Relaxed structures: HfTiSi2

Films of HfTiSi2 with (100) faces were cut to different thicknesses. Each has the bulk's composition, and bare surfaces. Indices refer to the conventional cell of the ordered crystal (Pmn21). The in-plane lattice was held at the bulk's, and all atoms relaxed.

HfTiSi2 (Pmn21), relaxed in PBE (VASP):
{"group": "Pmn2_1", "cell": {"a": 3.716, "b": 6.716, "c": 5.143}, "sites": [["Hf", "2a", 0, 0.0748, 0.373], ["Si", "2a", 0, 0.2202, 0.8578], ["Si", "2a", 0, 0.6923, 0.6424], ["Ti", "2a", 0, 0.5748, 0.1268]]}

The (100) surface of HfTiSi2 (Pmn21), 3.7 Å film, relaxed in PBE (VASP):
8
Lattice="6.7159 0 0 0 5.1429 0 0 0 14.8577" pbc="T T F"
Si 1.973 0.513 6.362
Si 5.213 2.04 6.351
Hf 6.215 4.547 6.631
Ti 2.88 3.185 6.769
Ti 3.836 0.614 8.089
Hf 0.501 1.976 8.227
Si 4.743 3.084 8.495
Si 1.503 4.612 8.507

The (100) surface of HfTiSi2 (Pmn21), 5.6 Å film, relaxed in PBE (VASP):
12
Lattice="6.7159 0 0 0 5.1429 0 0 0 16.7154" pbc="T T F"
Si 2.033 0.558 6.391
Si 5.23 2.004 6.376
Hf 6.21 4.576 6.626
Ti 2.863 3.152 6.704
Ti 3.861 0.606 8.358
Hf 0.514 1.953 8.358
Si 4.722 3.263 8.358
Si 1.468 4.456 8.358
Ti 2.863 3.152 10.012
Hf 6.21 4.576 10.089
Si 2.033 0.558 10.325
Si 5.23 2.004 10.339

The (100) surface of HfTiSi2 (Pmn21), 7.4 Å film, relaxed in PBE (VASP):
16
Lattice="6.7159 0 0 0 5.1429 0 0 0 18.5731" pbc="T T F"
Si 1.996 0.526 6.408
Si 5.186 2.029 6.409
Hf 6.182 4.572 6.648
Ti 2.826 3.14 6.707
Ti 3.836 0.642 8.303
Hf 0.487 1.935 8.305
Si 4.667 3.302 8.384
Si 1.46 4.425 8.379
Si 2.049 0.731 10.189
Si 5.256 1.854 10.194
Ti 2.88 3.214 10.27
Hf 6.229 4.506 10.269
Ti 3.89 0.569 11.866
Hf 0.534 2 11.925
Si 4.72 3.097 12.165
Si 1.53 4.6 12.164
